BaBiS2Br (I4mm)

This crystal was derived from BaBiO2Br (I4mm) by replacing O by S.

We optimised the atoms and lattice with plane-wave PBEsol in Quantum ESPRESSO, keeping the symmetry. For comparison we relaxed it with the machine-learned potential SevenNet-l3i5.

Computing times, on virtual CPUs of a shared server
Method | k-points | One run
PBEsol (Quantum ESPRESSO) | 9×9×9 | 1.9 min on 8 CPUs
SCAN (VASP) | 9×9×9 | not given
SevenNet-l3i5 | n/a | under 1 s on 1 CPU
One run is the wall time to compute the 5-atom cell from scratch, at fixed geometry with those k-points, plus any analysis of its bands, orbitals and charges, which differs between methods.

A machine-learned potential finds that this structure, once disturbed, distorts and gains at least 94 meV per atom. The density of states is a broadened average over interpolated bands, and can be 20% or more from the value at the Fermi level itself. The formation energy's elemental references include the Br2 molecule and the S8 molecule.

data_BaBiS2Br
_symmetry_space_group_name_H-M 'I4mm'
_symmetry_Int_Tables_number 107
_cell_length_a 4.688
_cell_length_b 4.688
_cell_length_c 14.294
_cell_angle_alpha 90
_cell_angle_beta 90
_cell_angle_gamma 90
loop_
_atom_site_label
_atom_site_fract_x
_atom_site_fract_y
_atom_site_fract_z
S1 0 0.5 0.2562
Br1 0 0 0.5301
Ba1 0 0 0.1155
Bi1 0 0 0.842

Formation energy (eV/atom): PBEsol gives −1.138, SevenNet-l3i5 gives −1.127
Volume per atom (Å³): PBEsol gives 31.42, SevenNet-l3i5 gives 38.78
Density of states at E_F (states/eV per atom): PBEsol gives 0.23
Highest phonon at Γ (cm⁻¹): SevenNet-l3i5 gives 227

It has no band gap in PBEsol, and the states at the Fermi level are mainly S p. BLYP in the program VASP has no result, as it relaxes the crystal to another structure.

At 0 K, local-orbital PBE+D3(BJ) in the program CP2K finds almost no stiffness against one strain.